Cd7S5SeTe (R3m)

This crystal was built from Pb7S5SeTe (R3m; itself made from PbS by substitution) by replacing Pb by Ge, then replacing Ge by Cd.

The geometry is from PBEsol (our DFT code, 420 eV cutoff) under symmetry constraints. Single-point runs followed with the hybrid HSE06 (our DFT code) and r2SCAN (VASP). Values from the machine-learned potential MACE-MPA-0 follow a separate relaxation.

Computing times, on virtual CPUs of a shared AMD EPYC server
Method | k-points | One run
PBEsol (our DFT code) | 8×8×8 | 4.1 min on 1 CPU
r2SCAN (VASP) | 8×8×8 | not given
HSE06 (our DFT code) | 8×8×8 | 3.2 min on 16 CPUs
MACE-MPA-0 | n/a | under 1 s on 1 CPU
One run is the wall time to compute the 14-atom cell from scratch, at fixed geometry with those k-points, plus any analysis of its bands, orbitals and charges, which differs between methods.

The formation energy's elemental references include the S8 molecule. HSE06 tends to make a metal's bands too wide and its moments too large, so a GGA is often nearer to measurement. The density of states is a broadened average over interpolated bands, and can be 20% or more from the value at the Fermi level itself.

data_Cd7S5SeTe
_symmetry_space_group_name_H-M 'R3m'
_symmetry_Int_Tables_number 160
_cell_length_a 3.885
_cell_length_b 3.885
_cell_length_c 67.509
_cell_angle_alpha 90
_cell_angle_beta 90
_cell_angle_gamma 120
loop_
_atom_site_label
_atom_site_fract_x
_atom_site_fract_y
_atom_site_fract_z
S1 0 0 0.3531
S2 0 0 0.7881
S3 0 0 0.2164
S4 0 0 0.9286
S5 0 0 0.6408
Se1 0 0 0.5024
Te1 0 0 0.0706
Cd1 0 0 0.9962
Cd2 0 0 0.7083
Cd3 0 0 0.4329
Cd4 0 0 0.145
Cd5 0 0 0.8606
Cd6 0 0 0.5725
Cd7 0 0 0.2844

At 0 K, MACE-MPA-0 finds no imaginary vibration in a supercell of 56 atoms.

Property | Method and value
Formation energy (eV/atom) | PBEsol gives −0.489, MACE-MPA-0 gives −0.463
Volume per atom (Å³) | PBEsol gives 21.01, MACE-MPA-0 gives 22.31
Bulk modulus (GPa) | MACE-MPA-0 gives 62
Density of states within 0.4 eV of E_F (states/eV per atom) | PBEsol gives 0.13, HSE06 gives 0.07, r2SCAN gives 0.09

It has no band gap in PBEsol, and the states at the Fermi level are mainly Te p and Cd s. It has none in HSE06 either.